Relaxed structures: In2GaAlN4

In In2GaAlN4, every Ga atom was replaced by B, Sc or Y. Each began in the structure of In2GaAlN4, and the atoms and the lattice relaxed within its symmetry.

In2GaAlN4 (Pm), relaxed in PBEsol (VASP):
{"group": "Pm", "cell": {"a": 5.76, "b": 3.326, "c": 5.814, "beta": 109.25}, "sites": [["Al", "1b", 0.9988, 0.5, 0.4975], ["Ga", "1a", 0.4992, 0, 0.4974], ["In", "1a", 0.9983, 0, 0.9975], ["In", "1b", 0.5001, 0.5, 0.9971], ["N", "1a", 0.3832, 0, 0.1495], ["N", "1a", 0.8741, 0, 0.6011], ["N", "1b", 0.3607, 0.5, 0.6029], ["N", "1b", 0.8856, 0.5, 0.157]]}

In2BAlN4 (Pm), unstable to distortion according to a learned potential, relaxed in PBEsol (VASP):
{"group": "Pm", "cell": {"a": 5.449, "b": 3.24, "c": 5.595, "beta": 108.8}, "sites": [["Al", "1b", 0.9938, 0.5, 0.4942], ["B", "1a", 0.5153, 0, 0.4842], ["In", "1a", 0.0011, 0, 0.9921], ["In", "1b", 0.4918, 0.5, 0.9969], ["N", "1a", 0.4041, 0, 0.2038], ["N", "1a", 0.8286, 0, 0.5853], ["N", "1b", 0.3782, 0.5, 0.591], ["N", "1b", 0.887, 0.5, 0.1525]]}

In2ScAlN4 (Pm), relaxed in PBEsol (VASP):
{"group": "Pm", "cell": {"a": 5.858, "b": 3.385, "c": 5.932, "beta": 109.89}, "sites": [["Al", "1b", 0.5003, 0.5, 0.0032], ["In", "1a", 0.9969, 0, 0.9986], ["In", "1b", 0.9984, 0.5, 0.5008], ["N", "1a", 0.1379, 0, 0.3777], ["N", "1a", 0.6009, 0, 0.8863], ["N", "1b", 0.154, 0.5, 0.884], ["N", "1b", 0.6069, 0.5, 0.3488], ["Sc", "1a", 0.5049, 0, 0.5006]]}

In2YAlN4 (Pm), relaxed in PBEsol (VASP):
{"group": "Pm", "cell": {"a": 5.944, "b": 3.454, "c": 6.078, "beta": 109.9}, "sites": [["Al", "1b", 0.5033, 0.5, 0.0057], ["In", "1a", 0.9973, 0, 0.9997], ["In", "1b", 0.9983, 0.5, 0.5001], ["N", "1a", 0.1205, 0, 0.3713], ["N", "1a", 0.6048, 0, 0.9], ["N", "1b", 0.1535, 0.5, 0.8829], ["N", "1b", 0.6149, 0.5, 0.3379], ["Y", "1a", 0.5072, 0, 0.5023]]}

In2ScAlN4 (Pm), held on the lattice of In2GaAlN4, relaxed in PBEsol (VASP):
{"group": "Pm", "cell": {"a": 5.76, "b": 3.326, "c": 5.814, "beta": 109.25}, "sites": [["Al", "1b", 0.0024, 0.5, 0.5004], ["In", "1a", 0.9957, 0, 0.9942], ["In", "1b", 0.4998, 0.5, 0.9953], ["N", "1a", 0.3779, 0, 0.1385], ["N", "1a", 0.8879, 0, 0.6024], ["N", "1b", 0.3503, 0.5, 0.609], ["N", "1b", 0.8857, 0.5, 0.1575], ["Sc", "1a", 0.5003, 0, 0.5027]]}
